Relaxed structures: RhTe

The crystal structure of RhTe was changed from P63/mmc to zinc blende, wurtzite or rocksalt. The composition was held, and the atoms and the lattice relaxed within each structure's symmetry.

RhTe (F-43m), unstable to distortion according to a learned potential, relaxed in PBEsol (VASP):
{"group": "F-43m", "cell": {"a": 5.829}, "sites": [["Rh", "4a", 0, 0, 0], ["Te", "4d", 0.25, 0.25, 0.75]]}

RhTe (P63mc), unstable to distortion according to a learned potential, relaxed in PBEsol (VASP):
{"group": "P6_3mc", "cell": {"a": 3.572, "c": 8.163}, "sites": [["Rh", "2b", "1/3", "2/3", 0.0258], ["Te", "2b", "1/3", "2/3", 0.3502]]}

RhTe (Fm-3m), unstable to distortion according to a learned potential, relaxed in PBEsol (VASP):
{"group": "Fm-3m", "cell": {"a": 5.391}, "sites": [["Rh", "4a", 0, 0, 0], ["Te", "4b", 0, 0, 0.5]]}
